Relaxed structures: Ga2SSeTe

In Ga2SSeTe, one Se atom in 6 was replaced by O, Cl or Bi. All runs used one cell of 30 atoms, in which the atoms and the lattice relaxed.

Ga2SSeTe (Cm), relaxed in r2SCAN+D3(BJ)-ATM+SOC (our DFT code):
{"group": "Cm", "cell": {"a": 12.767, "b": 3.913, "c": 5.718, "beta": 114.15}, "sites": [["Ga", "2a", 0.1658, 0, 0.1397], ["Ga", "2a", 0.3437, 0.5, 0.8505], ["S", "2a", 0.3349, 0, 0.0827], ["Se", "2a", 0.0026, 0, 0.748], ["Te", "2a", 0.153, 0.5, 0.4291]]}

Ga2SSeTe (Cm), relaxed in HSE12s (our DFT code):
{"group": "Cm", "cell": {"a": 12.804, "b": 3.932, "c": 5.809, "beta": 113.65}, "sites": [["Ga", "2a", 0.1657, 0, 0.1428], ["Ga", "2a", 0.3428, 0.5, 0.8481], ["S", "2a", 0.3311, 0, 0.0711], ["Se", "2a", 0.0048, 0, 0.7586], ["Te", "2a", 0.1556, 0.5, 0.4294]]}

Ga2SSeTe (Cm), relaxed in LDA (SIESTA):
{"group": "Cm", "cell": {"a": 12.635, "b": 3.888, "c": 5.607, "beta": 114.21}, "sites": [["Ga", "2a", 0.1667, 0, 0.1395], ["Ga", "2a", 0.3432, 0.5, 0.8495], ["S", "2a", 0.3414, 0, 0.098], ["Se", "2a", 0.0021, 0, 0.7326], ["Te", "2a", 0.1466, 0.5, 0.4303]]}

O substituting for Se in Ga2SSeTe (Cm), 1 in 6, relaxed in r2SCAN (our DFT code):
30
Lattice="3.9522 -5.8843 5.3224 -3.9522 -5.8843 -5.3224 4.742 0 -10.6077" pbc="T T T"
Ga 2.929 -7.864 -11.386
Ga 2.929 -3.905 -11.386
Ga 0.042 -5.884 -9.753
Se 4.075 -7.913 -9.328
Se 4.075 -3.856 -9.328
Te 1.467 -9.81 -7.515
Te 1.471 -5.884 -7.534
Te 1.467 -1.959 -7.515
Ga 0.611 -7.834 -6.013
Ga 7.139 -5.884 -5.991
Ga 0.611 -3.935 -6.013
S 4.616 -9.796 -5.652
S 4.616 -1.973 -5.652
S 4.848 -5.884 -5.575
Ga -2.541 -5.884 -4.598
O 8.325 -5.884 -4.637
Ga 4.033 -7.832 -4.43
Ga 4.033 -3.937 -4.43
Se 1.753 -7.802 -3.956
Se 1.753 -3.967 -3.956
Te -0.914 -9.782 -2.295
Te -1.149 -5.884 -2.349
Te -0.914 -1.986 -2.295
Ga 4.542 -5.884 -0.705
S 2.262 -9.794 -0.396
S 2.241 -5.884 -0.413
S 2.262 -1.974 -0.396
Ga 1.614 -7.839 0.806
Ga 1.614 -3.929 0.806
Se 5.664 -5.884 1.37

O substituting for Se in Ga2SSeTe (Cm), 1 in 6, relaxed in PBEsol (our DFT code):
30
Lattice="3.9207 -5.8368 5.2466 -3.9207 -5.8368 -5.2466 4.659 0 -10.423" pbc="T T T"
Ga 2.868 -7.803 -11.189
Ga 2.868 -3.871 -11.189
Ga 0.014 -5.837 -9.595
Se 3.971 -7.845 -9.104
Se 3.971 -3.828 -9.104
Te 1.489 -9.732 -7.4
Te 1.503 -5.837 -7.423
Te 1.489 -1.942 -7.4
Ga 0.586 -7.767 -5.914
Ga 7.045 -5.837 -5.871
Ga 0.586 -3.906 -5.914
S 4.515 -9.716 -5.602
S 4.515 -1.958 -5.602
S 4.746 -5.837 -5.532
Ga -2.525 -5.837 -4.519
O 8.185 -5.837 -4.468
Ga 3.969 -7.767 -4.346
Ga 3.969 -3.906 -4.346
Se 1.69 -7.735 -3.832
Se 1.69 -3.938 -3.832
Te -0.834 -9.7 -2.276
Te -1.063 -5.837 -2.324
Te -0.834 -1.973 -2.276
Ga 4.479 -5.837 -0.678
S 2.176 -5.837 -0.452
S 2.203 -9.714 -0.437
S 2.203 -1.959 -0.437
Ga 1.592 -7.775 0.805
Ga 1.592 -3.898 0.805
Se 5.572 -5.837 1.419

O substituting for Se in Ga2SSeTe (Cm), 1 in 6, relaxed in r2SCAN+D3(BJ)-ATM+SOC (our DFT code):
30
Lattice="3.9411 -5.8558 5.2547 -3.9411 -5.8558 -5.2547 4.7152 0 -10.4627" pbc="T T T"
Ga 2.914 -7.828 -11.219
Ga 2.914 -3.884 -11.219
Ga 0.032 -5.856 -9.636
Se 4.052 -7.876 -9.161
Se 4.052 -3.835 -9.161
Te 1.473 -9.764 -7.423
Te 1.48 -5.856 -7.438
Te 1.473 -1.947 -7.423
Ga 0.601 -7.796 -5.929
Ga 7.101 -5.856 -5.894
Ga 0.601 -3.916 -5.929
S 4.587 -9.749 -5.608
S 4.587 -1.963 -5.608
S 4.807 -5.856 -5.535
Ga -2.542 -5.856 -4.533
O 8.274 -5.856 -4.529
Ga 4.006 -7.794 -4.381
Ga 4.006 -3.917 -4.381
Se 1.738 -7.765 -3.872
Se 1.738 -3.947 -3.872
Te -0.891 -9.736 -2.267
Te -1.119 -5.856 -2.316
Te -0.891 -1.975 -2.267
Ga 4.521 -5.856 -0.687
S 2.243 -9.75 -0.415
S 2.221 -5.856 -0.436
S 2.243 -1.962 -0.415
Ga 1.606 -7.802 0.791
Ga 1.606 -3.91 0.791
Se 5.642 -5.856 1.385

O substituting for Se in Ga2SSeTe (Cm), 1 in 6, relaxed in HSE12s (our DFT code):
30
Lattice="3.9526 -5.8878 5.3571 -3.9526 -5.8878 -5.3571 4.7255 0 -10.6642" pbc="T T T"
Ga 2.914 -7.866 -11.462
Ga 2.914 -3.91 -11.462
Ga 0.032 -5.888 -9.804
Se 4.052 -7.909 -9.403
Se 4.052 -3.867 -9.403
Te 1.447 -9.812 -7.554
Te 1.448 -5.888 -7.577
Te 1.447 -1.963 -7.554
Ga 0.61 -7.837 -6.05
Ga 0.61 -3.938 -6.05
Ga 7.131 -5.888 -6.024
S 4.61 -9.803 -5.652
S 4.61 -1.973 -5.652
S 4.851 -5.888 -5.563
O 8.333 -5.888 -4.705
Ga -2.535 -5.888 -4.634
Ga 4.028 -7.838 -4.444
Ga 4.028 -3.938 -4.444
Se 1.745 -7.803 -3.992
Se 1.745 -3.973 -3.992
Te -1.167 -5.888 -2.371
Te -0.933 -9.789 -2.313
Te -0.933 -1.987 -2.313
Ga 4.543 -5.888 -0.709
S 2.27 -9.798 -0.369
S 2.25 -5.888 -0.385
S 2.27 -1.977 -0.369
Ga 1.611 -7.843 0.815
Ga 1.611 -3.933 0.815
Se 5.652 -5.888 1.368

O substituting for Se in Ga2SSeTe (Cm), 1 in 6, relaxed in HSE06 (our DFT code):
30
Lattice="3.959 -5.8953 5.3642 -3.959 -5.8953 -5.3642 4.7347 0 -10.6794" pbc="T T T"
Ga 2.922 -7.876 -11.476
Ga 2.922 -3.915 -11.476
Ga 0.032 -5.895 -9.817
Se 4.059 -7.918 -9.411
Se 4.059 -3.872 -9.411
Te 1.454 -9.825 -7.567
Te 1.453 -5.895 -7.589
Te 1.454 -1.966 -7.567
Ga 0.611 -7.848 -6.06
Ga 0.611 -3.943 -6.06
Ga 7.144 -5.895 -6.033
S 4.617 -9.815 -5.668
S 4.617 -1.975 -5.668
S 4.857 -5.895 -5.581
O 8.339 -5.895 -4.692
Ga -2.54 -5.895 -4.635
Ga 4.035 -7.848 -4.451
Ga 4.035 -3.943 -4.451
Se 1.747 -7.813 -3.998
Se 1.747 -3.978 -3.998
Te -1.161 -5.895 -2.374
Te -0.928 -9.801 -2.315
Te -0.928 -1.99 -2.315
Ga 4.551 -5.895 -0.711
S 2.27 -9.81 -0.375
S 2.251 -5.895 -0.39
S 2.27 -1.98 -0.375
Ga 1.614 -7.853 0.82
Ga 1.614 -3.938 0.82
Se 5.661 -5.895 1.37

Cl substituting for Se in Ga2SSeTe (Cm), 1 in 6, relaxed in r2SCAN (our DFT code):
30
Lattice="4.0075 -6.0152 5.3236 -4.0075 -6.0152 -5.3236 4.7297 0 -10.5518" pbc="T T T"
Ga 2.915 -8.035 -11.264
Ga 2.915 -3.996 -11.264
S 0.635 -8.015 -10.933
S 0.635 -4.015 -10.933
Ga -0.004 -6.015 -9.757
Se 4.112 -8.089 -9.233
Se 4.112 -3.941 -9.233
Te 1.421 -10.041 -7.519
Te 1.418 -6.015 -7.52
Te 1.421 -1.99 -7.519
Ga 6.823 -6.015 -6.22
Ga 0.619 -8.031 -6.03
Ga 0.619 -3.999 -6.03
S 4.667 -6.015 -5.543
Ga -2.151 -6.015 -4.624
Ga 3.999 -8.062 -4.42
Ga 3.999 -3.968 -4.42
Cl 8.234 -6.015 -4.279
Se 1.708 -8.002 -3.942
Se 1.708 -4.028 -3.942
Te -0.963 -9.994 -2.272
Te -0.963 -2.037 -2.272
Te -1.038 -6.015 -2.213
Ga 4.585 -6.015 -0.693
S 2.32 -9.981 -0.395
S 2.289 -6.015 -0.382
S 2.32 -2.05 -0.395
Ga 1.662 -8.004 0.756
Ga 1.662 -4.027 0.756
Se 5.719 -6.015 1.375

Cl substituting for Se in Ga2SSeTe (Cm), 1 in 6, relaxed in PBEsol (our DFT code):
30
Lattice="3.969 -5.9691 5.2423 -3.969 -5.9691 -5.2423 4.6376 0 -10.3555" pbc="T T T"
Ga 2.84 -7.978 -11.066
Ga 2.84 -3.96 -11.066
Ga -0.032 -5.969 -9.58
Se 3.998 -8.033 -9.006
Se 3.998 -3.905 -9.006
Te 1.445 -9.963 -7.388
Te 1.468 -5.969 -7.401
Te 1.445 -1.975 -7.388
Ga 6.718 -5.969 -6.113
Ga 0.599 -7.96 -5.921
Ga 0.599 -3.979 -5.921
S 4.525 -9.953 -5.549
S 4.544 -5.969 -5.474
S 4.525 -1.985 -5.549
Ga -2.137 -5.969 -4.546
Ga 3.923 -8.002 -4.32
Ga 3.923 -3.937 -4.32
Cl 8.096 -5.969 -4.142
Se 1.631 -7.935 -3.801
Se 1.631 -4.003 -3.801
Te -0.874 -9.911 -2.257
Te -0.874 -2.027 -2.257
Te -0.948 -5.969 -2.184
Ga 4.52 -5.969 -0.66
S 2.256 -9.916 -0.446
S 2.219 -5.969 -0.421
S 2.256 -2.023 -0.446
Ga 1.637 -7.948 0.754
Ga 1.637 -3.99 0.754
Se 5.614 -5.969 1.435

Cl substituting for Se in Ga2SSeTe (Cm), 1 in 6, relaxed in r2SCAN+D3(BJ)-ATM+SOC (our DFT code):
30
Lattice="3.9913 -5.9884 5.2484 -3.9913 -5.9884 -5.2484 4.7048 0 -10.3984" pbc="T T T"
Ga 2.9 -7.998 -11.093
Ga 2.9 -3.978 -11.093
Ga -0.012 -5.988 -9.627
Se 4.091 -8.051 -9.061
Se 4.091 -3.926 -9.061
Te 1.435 -9.998 -7.417
Te 1.429 -5.988 -7.414
Te 1.435 -1.979 -7.417
Ga 6.791 -5.988 -6.121
Ga 0.611 -7.998 -5.938
Ga 0.611 -3.979 -5.938
S 4.61 -9.986 -5.56
S 4.61 -1.99 -5.56
S 4.623 -5.988 -5.496
Ga -2.155 -5.988 -4.572
Ga 3.972 -8.026 -4.365
Ga 3.972 -3.95 -4.365
Cl 8.182 -5.988 -4.17
Se 1.693 -7.968 -3.85
Se 1.693 -4.009 -3.85
Te -0.934 -9.95 -2.239
Te -1.012 -5.988 -2.184
Te -0.934 -2.027 -2.239
Ga 4.563 -5.988 -0.677
S 2.297 -9.93 -0.42
S 2.268 -5.988 -0.406
S 2.297 -2.047 -0.42
Ga 1.652 -7.966 0.741
Ga 1.652 -4.011 0.741
Se 5.69 -5.988 1.391

Cl substituting for Se in Ga2SSeTe (Cm), 1 in 6, relaxed in HSE06 (our DFT code) (doubtful: this method may have relaxed the cell to another structure than the given one):
30
Lattice="4.0304 -6.0005 5.3899 -4.0304 -6.0005 -5.3899 4.7375 0 -10.6687" pbc="T T T"
Ga 2.951 -7.993 -11.376
Ga 2.951 -4.008 -11.376
S 0.657 -7.998 -11.004
S 0.657 -4.003 -11.004
Ga -0.017 -6 -9.821
Se 4.145 -8.064 -9.341
Se 4.145 -3.936 -9.341
Te 1.469 -10.035 -7.642
Te 1.368 -6 -7.578
Te 1.469 -1.966 -7.642
Ga 6.806 -6 -6.248
Ga 0.619 -8.072 -6.116
Ga 0.619 -3.929 -6.116
S 4.623 -6 -5.617
Ga -2.21 -6 -4.76
Ga 4.006 -8.035 -4.428
Ga 4.006 -3.966 -4.428
Cl 8.093 -6 -4.334
Se 1.708 -8.002 -4.021
Se 1.708 -3.999 -4.021
Te -1.005 -9.983 -2.276
Te -1.005 -2.018 -2.276
Te -1.086 -6 -2.237
Ga 4.633 -6 -0.727
S 2.367 -9.802 -0.434
S 2.339 -6 -0.371
S 2.367 -2.199 -0.434
Ga 1.693 -7.954 0.792
Ga 1.693 -4.047 0.792
Se 5.74 -6 1.354

Bi substituting for Se in Ga2SSeTe (Cm), 1 in 6, relaxed in r2SCAN (our DFT code):
30
Lattice="4.1097 -5.8605 5.3451 -4.1097 -5.8605 -5.3451 4.8292 0 -10.5794" pbc="T T T"
Bi -0.046 -5.861 -14.225
Ga 3.042 -7.82 -11.35
Ga 3.042 -3.901 -11.35
S 0.724 -7.816 -11.019
S 0.724 -3.905 -11.019
Ga -0.011 -5.861 -9.839
Se 4.245 -7.967 -9.299
Se 4.245 -3.754 -9.299
Te 1.352 -9.772 -7.624
Te 1.425 -5.861 -7.617
Te 1.352 -1.949 -7.624
Ga 0.594 -7.803 -6.071
Ga 0.594 -3.918 -6.071
Ga 6.995 -5.861 -5.926
S 4.653 -5.861 -5.783
S -1.682 -7.809 -5.738
S -1.682 -3.912 -5.738
Ga 4.05 -7.792 -4.534
Ga -2.367 -5.861 -4.485
Ga 4.05 -3.929 -4.534
Se 1.771 -7.859 -4.032
Se 1.771 -3.862 -4.032
Te -1.031 -9.811 -2.278
Te -1.031 -1.91 -2.278
Te -0.865 -5.861 -2.224
Ga 4.699 -5.861 -0.702
S 2.396 -5.861 -0.373
Ga 1.727 -7.839 0.806
Ga 1.727 -3.882 0.806
Se 5.916 -5.861 1.318

Bi substituting for Se in Ga2SSeTe (Cm), 1 in 6, relaxed in PBEsol (our DFT code):
30
Lattice="4.0779 -5.809 5.2524 -4.0779 -5.809 -5.2524 4.7446 0 -10.3596" pbc="T T T"
Bi -0.111 -5.809 -13.868
Ga 2.972 -7.76 -11.112
Ga 2.972 -3.858 -11.112
Ga -0.042 -5.809 -9.65
Se 4.146 -8.017 -9.044
Se 4.146 -3.601 -9.044
Te 1.364 -9.688 -7.482
Te 1.485 -5.809 -7.496
Te 1.364 -1.93 -7.482
Ga 0.571 -7.715 -5.95
Ga 0.571 -3.903 -5.95
Ga 6.892 -5.809 -5.782
S -1.71 -7.727 -5.692
S 4.551 -5.809 -5.725
S -1.71 -3.891 -5.692
S 4.728 -9.679 -5.619
S 4.728 -1.939 -5.619
Ga 3.979 -7.719 -4.444
Ga -2.344 -5.809 -4.39
Ga 3.979 -3.899 -4.444
Se 1.703 -7.795 -3.883
Se 1.703 -3.823 -3.883
Te -0.952 -9.732 -2.253
Te -0.952 -1.886 -2.253
Te -0.779 -5.809 -2.174
Ga 4.637 -5.809 -0.647
S 2.321 -5.809 -0.417
Ga 1.707 -7.777 0.793
Ga 1.707 -3.841 0.793
Se 5.827 -5.809 1.392

Bi substituting for Se in Ga2SSeTe (Cm), 1 in 6, relaxed in r2SCAN+D3(BJ)-ATM+SOC (our DFT code):
30
Lattice="4.088 -5.8361 5.2748 -4.088 -5.8361 -5.2748 4.8113 0 -10.4461" pbc="T T T"
Bi -0.037 -5.836 -14.012
Ga 3.026 -7.79 -11.201
Ga 3.026 -3.883 -11.201
S 0.71 -7.787 -10.897
S 0.71 -3.885 -10.897
Ga -0.011 -5.836 -9.71
Se 4.23 -7.934 -9.156
Se 4.23 -3.738 -9.156
Te 1.377 -9.731 -7.522
Te 1.453 -5.836 -7.519
Te 1.377 -1.941 -7.522
Ga 0.597 -7.769 -5.983
Ga 0.597 -3.903 -5.983
Ga 6.949 -5.836 -5.857
S -1.681 -7.78 -5.712
S 4.612 -5.836 -5.732
S -1.681 -3.892 -5.712
Ga 4.027 -7.759 -4.473
Ga -2.352 -5.836 -4.459
Ga 4.027 -3.913 -4.473
Se 1.757 -7.824 -3.938
Se 1.757 -3.849 -3.938
Te -1.005 -9.771 -2.255
Te -1.005 -1.902 -2.255
Te -0.851 -5.836 -2.2
Ga 4.681 -5.836 -0.681
S 2.377 -5.836 -0.406
Ga 1.716 -7.806 0.776
Ga 1.716 -3.867 0.776
Se 5.884 -5.836 1.343

Bi substituting for Se in Ga2SSeTe (Cm), 1 in 6, relaxed in HSE06 (our DFT code):
30
Lattice="4.1192 -5.8628 5.3891 -4.1192 -5.8628 -5.3891 4.8185 0 -10.6496" pbc="T T T"
Ga 3.036 -7.826 -11.429
Ga 3.036 -3.9 -11.429
S 0.72 -7.818 -11.079
S 0.72 -3.907 -11.079
Ga -0.023 -5.863 -9.909
Se 4.23 -7.994 -9.376
Se 4.23 -3.731 -9.376
Te 1.335 -9.779 -7.687
Te 1.409 -5.863 -7.678
Te 1.335 -1.947 -7.687
Ga 0.593 -7.806 -6.125
Ga 0.593 -3.919 -6.125
Ga 6.999 -5.863 -5.966
S -1.682 -7.809 -5.756
S 4.656 -5.863 -5.799
S -1.682 -3.916 -5.756
Ga 4.047 -7.796 -4.56
Ga 4.047 -3.929 -4.56
Ga -2.371 -5.863 -4.505
Se 1.761 -7.863 -4.079
Se 1.761 -3.863 -4.079
Bi 8.163 -5.863 -3.565
Te -1.043 -9.814 -2.3
Te -1.043 -1.912 -2.3
Te -0.872 -5.863 -2.235
Ga 4.702 -5.863 -0.712
S 2.399 -5.863 -0.348
Ga 1.728 -7.844 0.823
Ga 1.728 -3.882 0.823
Se 5.914 -5.863 1.313

Bi substituting for Se in Ga2SSeTe (Cm), 1 in 6, relaxed in LDA (SIESTA):
30
Lattice="4.0574 -5.7963 5.1655 -4.0574 -5.7963 -5.1655 4.7461 0 -10.2072" pbc="T T T"
Bi -0.067 -5.796 -13.635
Ga 2.959 -7.739 -10.947
Ga 2.959 -3.854 -10.947
Ga -0.025 -5.796 -9.494
Se 4.146 -7.972 -8.868
Se -2.309 -5.796 -8.898
Se 4.146 -3.621 -8.868
Te 1.536 -5.796 -7.375
Te 1.408 -9.667 -7.348
Te 1.408 -1.926 -7.348
Ga 0.57 -7.693 -5.847
Ga 0.57 -3.9 -5.847
S 4.527 -5.796 -5.685
Ga 6.869 -5.796 -5.706
S 4.69 -9.655 -5.579
S 4.69 -1.937 -5.579
Ga 3.978 -7.696 -4.372
Ga -2.328 -5.796 -4.355
Ga 3.978 -3.897 -4.372
Se 1.699 -7.775 -3.763
Se 1.699 -3.817 -3.763
Te -0.915 -9.707 -2.216
Te -0.757 -5.796 -2.15
Te -0.915 -1.885 -2.216
Ga 4.616 -5.796 -0.622
S 2.337 -9.676 -0.509
S 2.297 -5.796 -0.478
S 2.337 -1.916 -0.509
Ga 1.707 -7.759 0.758
Ga 1.707 -3.834 0.758
